Crystal record: GaSn2N (P63/mmc)

GaSn2N was built from InSn2N (P63/mmc; itself made from Ti2AlN by substitution) by replacing In by Ga.

The geometry is from PBE (VASP, 520 eV cutoff) under symmetry constraints. Values from the machine-learned potential PET-OMAD-S follow a separate relaxation.

Computing times, on virtual CPUs of a shared server
Method | k-points | One run
PBE (VASP) | 13×13×2 | 2.8 min on 1 CPU
LAK (VASP) | 13×13×2 | 13 min on 2 CPUs
PET-OMAD-S | n/a | under 1 s on 1 CPU
One run is the wall time to compute the 8-atom cell from scratch, at fixed geometry with those k-points, plus any analysis of its bands, orbitals and charges, which differs between methods.

A machine-learned potential finds that this structure, once disturbed, distorts and gains at least 148 meV per atom. The density of states is a broadened average over interpolated bands, and can be 20% or more from the value at the Fermi level itself. A review of the runs doubts the density of states from PBE (VASP) and LAK (VASP), as the k-mesh, or the interpolation on it, may be too coarse.

Formation energy (eV/atom): PBE gives 0.327, PET-OMAD-S gives 0.255
Volume per atom (Å³): PBE gives 19.72, PET-OMAD-S gives 18.71
Bulk modulus (GPa): PET-OMAD-S gives 60
Density of states at E_F (states/eV per atom): PBE gives 0.39

It has no band gap in PBE.

At 0 K, PET-OMAD-S finds no imaginary vibration in a supercell of 32 atoms. In PBE it is unstable against its elements.

data_GaSn2N
_symmetry_space_group_name_H-M 'P63/mmc'
_symmetry_Int_Tables_number 194
_cell_length_a 3.3
_cell_length_b 3.3
_cell_length_c 16.729
_cell_angle_alpha 90
_cell_angle_beta 90
_cell_angle_gamma 120
loop_
_atom_site_label
_atom_site_fract_x
_atom_site_fract_y
_atom_site_fract_z
N1 0 0 0
Ga1 0.6667 0.3333 0.25
Sn1 0.3333 0.6667 0.0897